Crystal record: WZr3Te8 (Imm2)

This crystal was derived from WMo3Te8 (Imm2; itself made from MoTe2 by substitution) by replacing Mo by Zr.

Method
The geometry is from rev-vdW-DF2 (VASP, 450 eV cutoff) under symmetry constraints.

Computing times, on virtual CPUs of a shared server
Method | k-points | One run
rev-vdW-DF2 (VASP) | 9×9×9 | 3.4 min on 16 CPUs
One run is the wall time to compute the 12-atom cell from scratch, at fixed geometry with those k-points, plus any analysis of its bands, orbitals and charges, which differs between methods.

The density of states is a broadened average over interpolated bands, and can be 20% or more from the value at the Fermi level itself.

Properties
Property | rev-vdW-DF2
Formation energy (eV/atom) | −0.553
Volume per atom (Å³) | 29.02
Density of states within 0.4 eV of E_F (states/eV per atom) | 0.64

It has no band gap in rev-vdW-DF2, and the states at the Fermi level are mainly Zr d, Te p and W d.

Structure
The crystal is orthorhombic (Imm2). Its primitive cell in extended XYZ format, in Å:
12
Lattice="0 0 -3.7903 6.5979 0 0 3.2989 -13.9233 1.8952" pbc="T T T"
Zr 2.069 0 0
Zr 4.39 -6.97 0
Zr 7.689 -6.953 -1.895
Te 2.208 -5.067 0
Te 7.794 -12.195 -1.895
Te 4.495 -1.728 0
Te 2.19 -8.857 0
Te 5.489 -5.067 -1.895
Te 4.328 -12.025 0
Te 1.029 -1.898 -1.895
Te 5.507 -8.856 -1.895
W 5.594 0 -1.895